Relaxed structures from a DFT study of Cu on Ti's site in Pb2ZrTiO6 (R3m)

They can include metastable forms and reference structures, such as a clean host or a free molecule. Learned potentials proposed many of the starting structures, and made any amorphous part.

A periodic cell (CuO36Pb12Ti5Zr6, charge -1, atomic moments summing to 1.9 μB), relaxed in r2SCAN:
60
Lattice="5.7339 -6.621 -4.7477 -2.867 8.2762 -4.7477 5.7339 6.621 4.7477" pbc="T T T"
O 4.161 2.577 -7.613
Pb 2.845 4.87 -7.164
Cu 2.879 1.669 -6.339
O 5.609 -1.657 -5.288
O 4.429 0.963 -5.294
O 2.711 3.363 -5.287
O 4.37 5.704 -5.294
O 1.48 5.924 -5.288
O 7.23 5.925 -5.305
Pb 2.872 -1.512 -4.83
Pb 5.634 3.231 -4.84
Pb 0.123 3.312 -4.813
Zr 5.743 -0.004 -3.863
Zr 8.612 4.924 -3.892
Zr 2.877 4.992 -3.856
O 7.2 -0.969 -2.852
O 4.126 -0.713 -2.859
O 0.148 1.763 -2.872
O 5.894 1.765 -2.877
O 4.295 3.942 -2.851
O 1.289 4.209 -2.856
O 3.004 6.749 -2.867
O 8.712 6.706 -2.874
O 1.415 8.928 -2.863
O 4.132 9.211 -2.867
O 3.03 -3.207 -2.842
O 7.014 4.242 -2.832
O 7.153 8.949 -2.849
Pb 8.64 1.65 -2.451
Pb 2.885 1.701 -2.479
Pb 5.904 6.679 -2.455
Pb -0.046 6.724 -2.43
Ti 8.594 -1.654 -1.489
Ti 2.867 -1.648 -1.497
Ti 0 3.338 -1.499
Ti 5.759 3.335 -1.518
Ti 2.892 8.277 -1.498
O 2.723 0.003 -0.557
O 4.382 2.359 -0.562
O 10.122 2.359 -0.552
O 1.494 2.605 -0.563
O 7.226 2.586 -0.557
O 2.717 9.938 -0.562
O 4.364 12.317 -0.552
O 8.484 0.003 -0.548
O 5.594 4.945 -0.539
O 1.525 7.339 -0.548
O 7.242 7.287 -0.538
O 4.354 7.571 -0.548
Pb 5.737 0.017 -0.04
Pb 2.871 5.01 -0.047
Zr 2.881 1.684 0.844
Zr 8.588 1.7 0.862
Zr 5.748 6.638 0.866
O 3.018 3.428 1.875
O 7.163 5.602 1.889
O 4.15 5.89 1.883
O 4.298 10.582 1.911
Pb 5.731 3.353 2.302
Pb 5.732 6.619 4.71

A periodic cell (CuO36Pb12Ti5Zr6, charge -2, atomic moments summing to 1 μB), relaxed in r2SCAN:
60
Lattice="5.7339 -6.621 -4.7477 -2.867 8.2762 -4.7477 5.7339 6.621 4.7477" pbc="T T T"
O 4.235 2.419 -7.585
Pb 2.875 4.872 -7.101
Cu 2.875 1.681 -6.284
O 7.166 5.76 -5.352
O 5.743 -1.68 -5.282
O 4.348 0.758 -5.27
O 1.412 5.863 -5.25
O 4.309 5.858 -5.275
O 2.861 3.516 -5.233
Pb 2.872 -1.394 -4.842
Pb 5.548 3.217 -4.807
Pb 0.158 3.295 -4.787
Pb 8.593 8.218 -4.729
Zr 5.736 -0.015 -3.866
Zr 8.594 4.833 -3.924
Zr 2.877 5.015 -3.809
O 8.584 6.605 -3.011
O 7.291 -0.843 -2.86
O 5.701 1.739 -2.876
O 7.078 4.028 -2.866
O 2.873 6.795 -2.859
O 7.176 9.008 -2.88
O 1.496 9.055 -2.874
O 4.223 9.078 -2.901
O 4.198 -0.852 -2.845
O 1.363 4.09 -2.831
O 4.369 4.058 -2.834
Pb 5.967 6.801 -2.462
Pb 8.597 1.611 -2.422
Pb 2.875 1.694 -2.425
Pb -0.18 6.704 -2.411
Ti 2.873 -1.658 -1.5
Ti 8.607 -1.668 -1.491
Ti -0.008 3.315 -1.487
Ti 5.747 3.348 -1.511
Ti 2.872 8.241 -1.509
O 2.81 0.013 -0.566
O 8.635 0.001 -0.577
O 7.151 2.427 -0.589
O 1.436 2.494 -0.56
O 4.302 2.47 -0.556
O 10.043 2.459 -0.577
O 2.88 9.931 -0.64
O 4.304 12.388 -0.59
O 5.751 4.927 -0.533
O 1.464 7.444 -0.53
O 7.181 7.377 -0.525
O 4.305 7.46 -0.549
Pb 5.749 0.038 -0.028
Pb 2.856 4.971 -0.036
Zr 2.862 1.655 0.865
Zr 8.602 1.724 0.853
Zr 5.734 6.632 0.858
O 2.804 3.416 1.873
O 8.635 3.407 1.922
O 4.221 5.723 1.863
O 7.238 5.715 1.871
O 5.771 8.372 1.877
O 4.404 10.682 1.878
Pb 5.77 3.336 2.3

A periodic cell (CuO78Pb26Ti12Zr13, charge -2, atomic moments summing to 1 μB), relaxed in r2SCAN:
130
Lattice="11.4679 -3.3105 4.7477 8.6009 1.6552 -9.4954 2.867 8.2762 9.4954" pbc="T T T"
O 9.963 2.447 -7.58
Cu 8.606 1.672 -6.282
O 10.093 0.748 -5.269
O 7.159 0.78 -5.274
O 12.917 0.838 -5.297
O 15.76 0.848 -5.336
O 8.569 3.517 -5.251
Pb 11.301 3.254 -4.798
Zr 11.47 0.004 -3.863
Zr 17.181 0.046 -3.886
Zr 8.596 5.002 -3.832
O 12.998 -0.87 -2.86
O 18.646 -0.888 -2.898
O 15.67 -0.849 -2.878
O 5.757 1.773 -2.861
O 11.449 1.767 -2.868
O 17.21 1.784 -2.856
O 10.115 4.108 -2.852
O 12.803 4.084 -2.873
O 7.065 4.133 -2.835
Pb 8.588 1.658 -2.435
Pb 14.345 1.67 -2.428
Pb 11.478 6.637 -2.449
Ti 14.352 -1.646 -1.494
Ti 5.719 3.334 -1.491
Ti 11.474 3.298 -1.51
Ti 17.203 3.344 -1.5
O 2.851 0.01 -0.562
O 8.59 0.016 -0.578
O 14.328 0.022 -0.579
O 4.292 2.484 -0.564
O 7.168 2.501 -0.572
O 10.027 2.479 -0.578
O 12.901 2.477 -0.57
O 15.75 2.519 -0.58
O 11.473 4.957 -0.609
O 17.16 5.012 -0.582
O 10.021 7.432 -0.596
O 12.904 7.414 -0.606
O 18.615 2.587 -0.53
Pb 5.725 0.015 -0.023
Pb 11.485 0.016 -0.023
Pb 17.348 -0.031 -0.042
Pb 14.378 4.945 -0.03
Pb 8.562 4.953 -0.016
Pb 11.446 9.9 0.046
Zr 11.469 6.542 0.843
Zr 14.363 1.644 0.876
Zr 2.849 1.679 0.887
Zr 8.599 1.658 0.873
Zr 17.18 6.651 0.887
O 11.459 8.291 1.758
O 11.481 -1.533 1.878
O 4.374 0.793 1.874
O 7.073 0.791 1.859
O 10.126 0.791 1.871
O 12.825 0.788 1.875
O 15.858 0.773 1.889
O 2.843 3.429 1.896
O 8.587 3.404 1.869
O 14.357 3.399 1.87
O 20.05 3.491 1.88
O 7.233 5.711 1.876
O 9.936 5.718 1.873
O 12.996 5.719 1.882
O 15.695 5.716 1.877
O 18.706 5.784 1.876
Pb 8.585 -1.648 2.311
Pb 14.329 -1.643 2.326
Pb 5.745 3.335 2.317
Pb 11.472 3.296 2.332
Pb 17.182 3.336 2.325
Pb 8.8 8.41 2.317
Pb 14.169 8.354 2.346
Ti 5.706 0.015 3.245
Ti 20.066 4.976 3.247
Ti 11.465 0.014 3.258
Ti 8.599 4.988 3.256
Ti 14.335 4.972 3.254
O 10.018 -0.798 4.167
O 12.908 -0.804 4.18
O 5.736 1.679 4.154
O 11.469 1.669 4.178
O 17.196 1.668 4.195
O 7.161 4.137 4.172
O 10.025 4.112 4.162
O 12.908 4.108 4.166
O 15.77 4.128 4.18
O 4.308 4.177 4.166
O 18.619 4.155 4.178
O 8.588 6.601 4.211
O 14.361 6.592 4.205
O 20.05 6.648 4.168
Pb 8.603 1.716 4.715
Pb 14.321 1.701 4.735
Pb 5.744 6.622 4.718
Pb 17.193 6.64 4.726
Pb 11.467 6.841 4.679
Zr 5.697 3.302 5.612
Zr 17.212 3.339 5.644
Zr 11.465 3.362 5.635
Zr 8.597 8.298 5.62
O 7.23 2.443 6.607
O 9.917 2.498 6.618
O 12.998 2.489 6.625
O 15.682 2.456 6.619
O 5.733 5.072 6.603
O 17.169 5.084 6.634
O 4.381 7.406 6.623
O 7.065 7.417 6.625
O 10.115 7.415 6.636
O 12.813 7.409 6.644
O 11.461 5.08 6.654
Pb 11.46 -0.08 7.134
Pb 8.597 4.986 7.055
Pb 14.344 4.992 7.07
Ti 14.325 1.688 8.005
Ti 5.724 6.63 7.992
Ti 11.463 6.624 7.991
O 14.353 3.355 8.924
O 7.163 5.816 8.92
O 10.02 5.807 8.925
O 12.902 5.814 8.937
O 15.77 5.823 8.94
O 18.638 5.819 8.94
O 12.904 0.926 8.967
Pb 11.452 3.336 9.469
Zr 14.337 4.987 10.38
O 12.812 4.126 11.375
O 8.612 6.748 11.364

A periodic cell (CuO36Pb12Ti5Zr6, charge -2, atomic moments summing to 1 μB), relaxed in r2SCAN:
60
Lattice="5.7339 -6.621 -4.7477 -2.867 8.2762 -4.7477 5.7339 6.621 4.7477" pbc="T T T"
O 4.19 2.731 -7.788
O 3.083 0.096 -7.634
Pb 2.958 4.788 -7.207
Cu 2.892 1.663 -6.304
O 5.638 -1.622 -5.349
O 4.502 1.001 -5.305
O 2.795 3.382 -5.298
O 4.37 5.716 -5.341
O 1.474 5.944 -5.28
O 7.24 5.928 -5.311
Pb 5.574 3.184 -4.893
Pb 0.067 3.387 -4.818
Zr 5.706 -0.027 -3.889
Zr 8.583 4.949 -3.893
Zr 2.892 5 -3.903
O 7.187 -0.963 -2.88
O 4.093 -0.711 -2.882
O 0.175 1.781 -2.873
O 5.976 1.758 -2.928
O 4.317 3.936 -2.886
O 1.303 4.241 -2.91
O 3.048 6.755 -2.889
O 1.456 8.949 -2.86
O 7.135 8.929 -2.874
O 4.165 9.213 -2.894
O 7.046 4.277 -2.778
Pb 8.494 1.625 -2.5
Pb 2.846 1.73 -2.522
Pb -0.101 6.673 -2.467
Pb 5.886 6.779 -2.433
Ti 8.634 -1.653 -1.52
Ti 2.904 -1.636 -1.505
Ti -0.001 3.333 -1.529
Ti 5.742 3.373 -1.533
Ti 2.871 8.282 -1.513
O 4.407 2.299 -0.666
O 2.706 0.015 -0.589
O 8.436 0.02 -0.579
O 7.231 2.596 -0.577
O 1.557 2.678 -0.646
O 4.367 7.566 -0.571
O 2.773 9.93 -0.552
O 4.39 12.29 -0.554
O 10.173 2.389 -0.531
O 5.52 4.869 -0.466
O 7.149 7.114 -0.504
O 1.571 7.338 -0.542
Pb 5.831 0 -0.07
Pb 2.84 5.024 -0.089
Pb 8.495 5.123 -0.116
Pb 0.073 0.04 0.002
Zr 2.978 1.709 0.797
Zr 8.626 1.722 0.839
Zr 5.709 6.652 0.888
O 3.034 3.453 1.835
O 8.71 3.412 1.913
O 7.117 5.576 1.901
O 4.084 5.915 1.888
O 4.336 10.613 1.864
Pb 5.841 3.356 2.293

A periodic cell (CuO78Pb26Ti12Zr13, charge -2, atomic moments summing to 1 μB), relaxed in r2SCAN:
130
Lattice="11.4679 -3.3105 4.7477 8.6009 1.6552 -9.4954 2.867 8.2762 9.4954" pbc="T T T"
Cu 8.62 1.645 -6.285
O 13.021 0.707 -5.281
O 10.206 0.927 -5.291
O 8.549 3.366 -5.285
Pb 11.318 3.17 -4.826
Zr 11.462 -0.032 -3.86
Zr 17.211 0.002 -3.874
Zr 8.63 4.958 -3.875
O 12.95 -0.983 -2.869
O 15.645 -0.799 -2.875
O 5.876 1.739 -2.86
O 11.601 1.736 -2.874
O 17.323 1.741 -2.855
O 10.071 3.965 -2.857
O 7.047 4.174 -2.877
O 18.637 -0.991 -2.849
O 12.762 4.18 -2.825
Pb 8.62 1.648 -2.444
Pb 14.338 1.627 -2.442
Pb 11.511 6.627 -2.437
Ti 14.347 -1.687 -1.492
Ti 5.772 3.33 -1.503
Ti 11.493 3.3 -1.502
Ti 17.235 3.278 -1.5
O 2.786 -0.01 -0.583
O 8.472 -0.021 -0.571
O 14.232 -0.014 -0.578
O 4.398 2.394 -0.603
O 10.1 2.352 -0.589
O 15.812 2.393 -0.587
O 12.958 2.543 -0.57
O 7.257 2.579 -0.576
O 17.09 4.957 -0.58
O 12.955 7.321 -0.574
O 10.088 7.508 -0.56
O 18.658 2.589 -0.511
O 11.363 4.928 -0.535
Pb 17.328 -0.055 -0.041
Pb 0.057 0.023 0.025
Pb 5.813 -0.048 -0.031
Pb 11.518 -0.019 -0.042
Pb 8.623 4.938 -0.026
Pb 14.359 4.945 -0.042
Zr 2.977 1.687 0.837
Zr 8.638 1.632 0.868
Zr 14.382 1.638 0.865
Zr 11.479 6.601 0.88
Zr 17.198 6.601 0.881
O 1.346 1 1.725
O 12.783 0.86 1.839
O 8.76 3.388 1.849
O 11.621 -1.575 1.872
O 4.352 0.645 1.892
O 10.092 0.659 1.876
O 15.827 0.663 1.87
O 7.049 0.877 1.86
O 2.988 3.426 1.873
O 14.45 3.387 1.867
O 20.194 3.406 1.887
O 7.191 5.581 1.885
O 12.952 5.64 1.882
O 18.658 5.61 1.872
O 15.655 5.781 1.877
O 9.899 5.856 1.917
O 11.64 8.341 1.883
Pb 8.609 -1.671 2.314
Pb 14.342 -1.629 2.283
Pb 5.804 3.314 2.311
Pb 11.492 3.291 2.317
Pb 17.228 3.341 2.306
Pb 14.21 8.331 2.329
Pb 8.75 8.37 2.355
Ti 14.346 4.963 3.25
Ti 5.729 -0.02 3.254
Ti 11.498 -0.008 3.25
Ti 8.614 4.964 3.264
Ti 20.094 4.954 3.255
O 13.022 -0.717 4.119
O 10.142 -0.931 4.201
O 7.262 -0.744 4.164
O 5.653 1.626 4.176
O 11.419 1.648 4.167
O 17.145 1.652 4.18
O 7.235 3.963 4.155
O 12.978 4.024 4.176
O 18.695 4.048 4.182
O 4.384 4.235 4.159
O 10.099 4.185 4.174
O 15.826 4.191 4.177
O 14.278 6.6 4.183
O 19.985 6.618 4.163
O 8.423 6.507 4.266
O 9.981 8.786 4.251
Pb 8.587 1.68 4.713
Pb 14.337 1.715 4.703
Pb 5.749 6.572 4.714
Pb 17.193 6.628 4.724
Pb 11.404 6.759 4.686
Zr 5.698 3.262 5.621
Zr 11.474 3.316 5.636
Zr 17.238 3.315 5.635
Zr 8.588 8.256 5.667
O 7.195 2.315 6.597
O 12.98 2.383 6.609
O 9.883 2.546 6.624
O 15.651 2.539 6.611
O 5.85 5.024 6.609
O 17.281 5.055 6.634
O 4.295 7.243 6.635
O 6.968 7.456 6.633
O 12.739 7.498 6.629
O 11.591 5.038 6.663
O 10.033 7.239 6.661
Pb 11.544 -0.216 7.048
Pb 8.591 4.919 7.047
Pb 14.348 4.906 7.056
Ti 14.346 1.633 7.985
Ti 5.751 6.622 7.999
Ti 11.474 6.577 7.997
O 12.967 0.778 8.934
O 14.254 3.311 8.916
O 10.089 5.685 8.947
O 15.816 5.71 8.941
O 7.218 5.859 8.935
O 12.951 5.867 8.941
O 18.659 5.85 8.952
Pb 11.469 3.283 9.459
Zr 14.343 4.947 10.377
O 12.756 4.173 11.363
O 8.788 6.702 11.364

A periodic cell (CuO36Pb12Ti5Zr6, atomic moments summing to 2.8 μB), relaxed in r2SCAN:
60
Lattice="5.7339 -6.621 -4.7477 -2.867 8.2762 -4.7477 5.7339 6.621 4.7477" pbc="T T T"
O 3.038 0.091 -7.657
O 4.21 2.536 -7.62
Pb 3.047 4.862 -7.179
Cu 2.871 1.658 -6.375
O 5.675 -1.633 -5.334
O 4.371 0.891 -5.32
O 2.978 3.348 -5.311
O 1.431 5.809 -5.292
O 4.322 5.788 -5.308
O 7.212 5.876 -5.315
Pb 2.804 -1.454 -4.852
Pb 5.413 3.128 -4.873
Zr 5.741 -0.047 -3.885
Zr 8.497 4.912 -3.925
Zr 2.844 5.008 -3.866
O 4.13 -0.804 -2.875
O 5.719 1.738 -2.888
O 4.339 4.015 -2.878
O 2.96 6.738 -2.855
O 4.293 9.029 -2.906
O 7.209 8.978 -2.87
O 7.211 -0.889 -2.838
O 1.357 4.107 -2.849
O 7.099 4.096 -2.767
O 1.562 9.064 -2.839
Pb 8.553 1.626 -2.457
Pb 2.91 1.717 -2.468
Pb -0.254 6.505 -2.498
Pb 5.728 6.884 -2.461
Ti 8.632 -1.657 -1.507
Ti 2.924 -1.634 -1.501
Ti 0.012 3.296 -1.512
Ti 5.737 3.37 -1.53
Ti 2.81 8.273 -1.505
O 8.516 0.005 -0.577
O 1.406 2.508 -0.552
O 4.263 2.463 -0.588
O 10.028 2.472 -0.6
O 7.215 7.321 -0.562
O 4.346 7.491 -0.594
O 2.971 9.948 -0.567
O 4.329 12.414 -0.557
O 2.773 0.007 -0.538
O 7.105 2.44 -0.545
O 5.637 4.92 -0.499
O 1.517 7.453 -0.475
Pb 0.11 -0.026 -0.07
Pb 5.893 0.049 -0.069
Pb 2.918 4.973 -0.066
Pb 5.657 10.02 -0.057
Zr 8.661 1.736 0.834
Zr 5.721 6.678 0.848
Zr 2.959 1.65 0.857
O 4.405 10.801 1.838
O 2.818 3.418 1.871
O 8.535 3.415 1.91
O 7.161 5.699 1.895
O 4.157 5.808 1.86
O 5.703 8.422 1.862
Pb 5.915 3.418 2.271

A periodic cell (CuO36Pb12Ti5Zr6, atomic moments summing to 2.8 μB), relaxed in r2SCAN:
60
Lattice="5.7339 -6.621 -4.7477 -2.867 8.2762 -4.7477 5.7339 6.621 4.7477" pbc="T T T"
O 3.1 0.111 -7.653
O 4.148 2.632 -7.596
Pb 2.884 4.891 -7.173
Cu 2.848 1.679 -6.362
O 5.533 -1.616 -5.327
O 4.401 1.002 -5.298
O 2.769 3.373 -5.295
O 4.371 5.691 -5.317
O 1.477 5.939 -5.29
O 7.241 5.984 -5.304
Pb 5.449 3.207 -4.88
Pb 2.849 -1.518 -4.843
Pb -0.005 3.369 -4.801
Zr 5.738 -0.006 -3.87
Zr 8.53 4.928 -3.903
Zr 2.837 5.022 -3.863
O 3.015 -3.188 -2.851
O 4.096 -0.681 -2.861
O 0.135 1.796 -2.876
O 5.871 1.782 -2.891
O 4.267 3.944 -2.875
O 1.256 4.265 -2.852
O 3.073 6.768 -2.874
O 1.437 8.943 -2.863
O 7.138 8.916 -2.87
O 4.14 9.241 -2.881
O 7.158 -0.98 -2.848
O 6.99 4.301 -2.773
Pb 8.608 1.626 -2.478
Pb 2.887 1.69 -2.479
Pb -0.158 6.644 -2.449
Pb 5.765 6.75 -2.432
Ti 2.87 -1.634 -1.502
Ti 8.601 -1.647 -1.503
Ti -0.013 3.326 -1.506
Ti 5.743 3.365 -1.527
Ti 2.826 8.296 -1.5
O 8.422 0.021 -0.564
O 4.342 2.362 -0.583
O 10.085 2.382 -0.583
O 7.229 7.259 -0.571
O 4.364 7.62 -0.566
O 2.713 9.959 -0.571
O 4.369 12.299 -0.568
O 2.67 0.009 -0.544
O 1.459 2.64 -0.549
O 7.178 2.606 -0.545
O 5.502 4.959 -0.525
O 1.526 7.346 -0.536
Pb 5.784 0.064 -0.059
Pb 2.892 4.994 -0.067
Zr 2.892 1.681 0.849
Zr 8.601 1.721 0.851
Zr 5.735 6.663 0.859
O 4.294 10.616 1.849
O 3.025 3.444 1.868
O 7.132 5.618 1.89
O 4.106 5.952 1.879
Pb 5.783 3.35 2.28
Pb 5.764 6.606 4.687

A periodic cell (CuO36Pb12Ti5Zr6, atomic moments summing to 2.8 μB), relaxed in r2SCAN:
60
Lattice="5.7339 -6.621 -4.7477 -2.867 8.2762 -4.7477 5.7339 6.621 4.7477" pbc="T T T"
O 3.113 0.069 -7.636
O 4.18 2.591 -7.592
Pb 2.867 4.88 -7.178
Cu 2.901 1.651 -6.35
O 5.592 -1.664 -5.306
O 4.447 0.978 -5.287
O 2.638 3.35 -5.306
O 4.431 5.623 -5.308
O 1.542 5.948 -5.288
O 7.275 5.955 -5.291
Pb 2.921 -1.568 -4.829
Pb 5.71 3.236 -4.823
Pb 0.175 3.262 -4.826
Zr 5.781 -0.019 -3.868
Zr 8.655 4.902 -3.902
Zr 2.91 4.98 -3.864
O 3.119 -3.229 -2.855
O 7.207 -1.025 -2.862
O 4.16 -0.708 -2.854
O 0.229 1.752 -2.886
O 5.978 1.754 -2.875
O 4.31 3.889 -2.879
O 1.302 4.241 -2.861
O 3.12 6.736 -2.87
O 1.449 8.88 -2.887
O 7.174 8.873 -2.89
O 4.152 9.245 -2.858
O 7.015 4.283 -2.841
Pb 8.682 1.592 -2.481
Pb 2.921 1.666 -2.498
Pb 5.918 6.641 -2.455
Pb -0.051 6.693 -2.43
Ti 2.904 -1.665 -1.498
Ti 8.634 -1.677 -1.494
Ti 0.032 3.314 -1.51
Ti 5.787 3.309 -1.509
Ti 2.919 8.242 -1.504
O 2.724 -0.023 -0.554
O 8.459 -0.016 -0.557
O 4.424 2.324 -0.568
O 10.166 2.318 -0.574
O 1.538 2.621 -0.562
O 5.569 4.942 -0.551
O 1.557 7.304 -0.564
O 7.258 7.254 -0.564
O 2.673 9.928 -0.576
O 4.422 12.25 -0.568
O 7.262 2.624 -0.545
O 4.38 7.592 -0.529
Pb 5.758 0 -0.063
Pb 2.908 4.961 -0.058
Zr 8.62 1.673 0.849
Zr 2.898 1.653 0.85
Zr 5.786 6.605 0.861
O 3.11 3.407 1.874
O 7.198 5.572 1.881
O 4.164 5.919 1.89
O 4.324 10.538 1.894
Pb 5.767 3.284 2.283
Pb 5.757 6.592 4.69

A periodic cell (CuO36Pb12Ti5Zr6, charge -2, atomic moments summing to 1 μB), relaxed in r2SCAN:
60
Lattice="5.7339 -6.621 -4.7477 -2.867 8.2762 -4.7477 5.7339 6.621 4.7477" pbc="T T T"
Pb 2.894 1.637 -9.456
O 4.294 2.451 -7.682
Pb 2.827 4.886 -7.129
Cu 2.823 1.673 -6.27
O 5.617 -1.653 -5.299
O 4.365 0.929 -5.28
O 2.923 3.486 -5.268
O 4.352 5.826 -5.259
O 1.484 5.91 -5.293
O 7.22 5.853 -5.333
Pb 5.415 3.205 -4.883
Pb 2.844 -1.496 -4.84
Zr 5.728 -0.001 -3.878
Zr 8.54 4.87 -3.912
Zr 2.836 5 -3.83
O 8.756 6.627 -2.977
O 4.13 -0.757 -2.876
O 5.812 1.774 -2.891
O 1.299 4.147 -2.855
O 1.493 9.006 -2.881
O 4.203 9.159 -2.859
O 3.015 -3.214 -2.832
O 7.205 -0.908 -2.844
O 4.323 4.019 -2.849
O 7.046 4.205 -2.761
O 3.003 6.774 -2.85
O 7.222 9.004 -2.821
Pb 2.838 1.679 -2.462
Pb -0.25 6.802 -2.49
Pb 8.587 1.608 -2.424
Pb 5.862 6.631 -2.39
Ti 2.867 -1.657 -1.511
Ti 8.602 -1.663 -1.487
Ti -0.018 3.347 -1.485
Ti 5.739 3.314 -1.517
Ti 2.85 8.244 -1.506
O 2.752 0.009 -0.601
O 8.555 0.023 -0.554
O 4.336 2.362 -0.617
O 10.079 2.413 -0.568
O 1.471 2.587 -0.574
O 2.822 9.93 -0.606
O 4.387 12.279 -0.571
O 7.184 2.526 -0.544
O 5.549 4.912 -0.52
O 7.16 7.173 -0.516
O 1.494 7.388 -0.534
O 4.311 7.505 -0.529
Pb 5.798 0.01 -0.036
Pb 2.88 5.033 -0.032
Pb 5.731 9.94 -0.016
Zr 2.909 1.701 0.836
Zr 8.627 1.683 0.885
Zr 5.733 6.621 0.896
O 4.331 10.583 1.848
O 2.929 3.432 1.883
O 7.17 5.582 1.902
O 4.119 5.842 1.882
O 5.842 8.36 1.898
Pb 5.782 3.297 2.296

A periodic cell (CuO36Pb12Ti5Zr6, charge +1, net moment 2 μB), relaxed in HSE06:
60
Lattice="5.7339 -6.621 -4.7477 -2.867 8.2762 -4.7477 5.7339 6.621 4.7477" pbc="T T T"
O 4.123 2.636 -7.772
Cu 2.926 1.789 -6.529
O 2.85 3.422 -5.39
O 5.741 -1.628 -5.315
O 7.117 5.77 -5.297
O 4.032 0.889 -5.166
O 1.375 5.908 -5.239
O 4.289 5.89 -5.237
O 2.641 0.73 -4.943
Pb 5.876 3.302 -4.775
Pb 2.889 8.165 -4.779
Zr 2.867 4.868 -3.969
Zr 5.739 -0.046 -3.808
Zr 8.616 5.052 -3.842
O 4.163 -0.817 -2.852
O 7.104 4.097 -2.9
O 1.285 4.222 -2.888
O 2.843 6.692 -2.857
O 8.649 6.788 -2.92
O 4.146 9.078 -2.859
O 7.208 -0.857 -2.835
O 5.762 1.772 -2.841
O 4.424 4.211 -2.83
O 1.468 9.024 -2.843
O 7.181 9.065 -2.843
Pb 5.5 6.423 -2.558
Pb 5.782 -3.463 -2.529
Pb 2.699 1.512 -2.488
Pb 0.252 6.499 -2.536
Pb 8.5 1.72 -2.4
Ti 2.887 -1.67 -1.514
Ti 8.57 -1.669 -1.464
Ti -0.033 3.321 -1.495
Ti 5.701 3.287 -1.502
Ti 2.863 8.285 -1.478
O 2.774 0.029 -0.586
O 8.542 0.011 -0.561
O 7.187 2.543 -0.573
O 10.083 2.452 -0.572
O 1.453 2.629 -0.59
O 5.856 5.069 -0.605
O 1.354 7.495 -0.562
O 4.348 7.493 -0.579
O 2.832 9.918 -0.564
O 4.286 12.387 -0.586
O 4.348 2.607 -0.488
Pb 2.701 4.8 -0.073
Pb 8.486 4.831 -0.034
Pb 5.66 9.957 -0.021
Zr 2.924 1.646 0.844
Zr 8.567 1.602 0.903
Zr 5.56 6.518 0.929
O 7.192 5.75 1.846
O 5.902 8.353 1.786
O 2.782 3.422 1.875
O 8.575 3.386 1.906
O 4.363 10.655 1.859
O 4.174 5.732 1.954
Pb 5.77 3.281 2.35
Pb 5.736 6.619 4.677

A periodic cell (CuO36Pb12Ti5Zr6, net moment 3 μB), relaxed in HSE06:
60
Lattice="5.7339 -6.621 -4.7477 -2.867 8.2762 -4.7477 5.7339 6.621 4.7477" pbc="T T T"
O 4.231 2.433 -7.627
Pb 2.892 4.866 -7.125
Cu 2.87 1.662 -6.349
O 5.731 -1.652 -5.329
O 4.336 0.833 -5.309
O 2.885 3.352 -5.321
O 1.421 5.794 -5.308
O 4.312 5.793 -5.313
O 7.173 5.81 -5.329
Pb 2.874 -1.513 -4.758
Pb 5.585 3.222 -4.738
Pb 0.111 3.282 -4.725
Pb 2.887 8.291 -4.729
Zr 5.745 -0.026 -3.853
Zr 8.595 4.91 -3.884
Zr 2.871 4.994 -3.847
O 4.201 -0.861 -2.871
O 7.266 -0.862 -2.868
O 5.723 1.746 -2.885
O 4.362 4.044 -2.875
O 1.364 4.062 -2.878
O 7.068 4.07 -2.879
O 2.869 6.731 -2.872
O 8.594 6.689 -2.887
O 1.51 9.047 -2.885
O 7.225 9.044 -2.877
O 4.225 9.054 -2.896
Pb 8.612 1.632 -2.414
Pb 2.884 1.678 -2.426
Pb -0.099 6.705 -2.377
Pb 5.866 6.75 -2.395
Ti 2.879 -1.659 -1.476
Ti 8.608 -1.663 -1.473
Ti -0.003 3.316 -1.478
Ti 5.75 3.336 -1.492
Ti 2.87 8.268 -1.479
O 2.853 -0.004 -0.577
O 8.609 -0.005 -0.582
O 1.422 2.493 -0.577
O 4.304 2.486 -0.576
O 7.155 2.473 -0.583
O 10.045 2.479 -0.579
O 5.729 4.961 -0.583
O 7.149 7.439 -0.557
O 1.448 7.46 -0.563
O 4.288 7.463 -0.569
O 2.871 9.939 -0.601
O 4.295 12.427 -0.576
Pb 2.875 4.97 0.009
Pb 2.873 14.871 0.01
Zr 2.887 1.663 0.864
Zr 8.597 1.701 0.87
Zr 5.737 6.624 0.877
O 2.85 3.404 1.873
O 8.593 3.41 1.89
O 4.222 5.735 1.864
O 7.237 5.734 1.869
O 5.725 8.377 1.868
O 4.387 10.701 1.865
Pb 5.769 3.344 2.341

A periodic cell (CuO36Pb12Ti5Zr6, charge -1, net moment 2 μB), relaxed in HSE06:
60
Lattice="5.7339 -6.621 -4.7477 -2.867 8.2762 -4.7477 5.7339 6.621 4.7477" pbc="T T T"
O 4.234 2.437 -7.622
Pb 2.878 4.854 -7.123
Cu 2.87 1.659 -6.339
O 5.736 -1.666 -5.316
O 4.33 0.809 -5.305
O 2.868 3.353 -5.308
O 1.42 5.805 -5.305
O 4.312 5.804 -5.312
O 7.168 5.811 -5.328
Pb 2.878 -1.494 -4.771
Pb 5.616 3.235 -4.771
Pb 0.116 3.268 -4.76
Pb 2.881 8.279 -4.734
Pb 8.602 8.26 -4.735
Zr 5.738 -0.012 -3.857
Zr 8.602 4.91 -3.877
Zr 2.872 4.979 -3.845
O 4.2 -0.854 -2.868
O 7.271 -0.853 -2.874
O 5.728 1.747 -2.883
O 1.366 4.061 -2.87
O 4.366 4.052 -2.87
O 7.083 4.077 -2.864
O 2.87 6.73 -2.876
O 8.592 6.689 -2.884
O 1.509 9.053 -2.884
O 4.223 9.061 -2.89
O 7.224 9.053 -2.876
Pb 8.612 1.649 -2.411
Pb 2.885 1.684 -2.428
Pb -0.105 6.694 -2.393
Pb 5.867 6.722 -2.409
Ti 2.878 -1.659 -1.48
Ti 8.602 -1.661 -1.474
Ti -0.002 3.32 -1.482
Ti 5.748 3.335 -1.497
Ti 2.87 8.264 -1.485
O 2.855 -0.001 -0.578
O 8.609 -0.002 -0.581
O 1.422 2.484 -0.576
O 4.306 2.481 -0.576
O 7.156 2.469 -0.581
O 10.047 2.47 -0.578
O 5.729 4.95 -0.574
O 7.147 7.427 -0.555
O 1.451 7.454 -0.566
O 4.281 7.456 -0.567
O 2.866 9.936 -0.595
O 4.296 12.431 -0.575
Pb 2.871 4.987 0.011
Zr 2.884 1.666 0.862
Zr 8.593 1.703 0.871
Zr 5.741 6.628 0.876
O 2.853 3.408 1.87
O 8.599 3.411 1.893
O 4.224 5.734 1.862
O 7.241 5.737 1.87
O 5.726 8.372 1.87
O 4.379 10.704 1.884
Pb 5.759 3.343 2.343
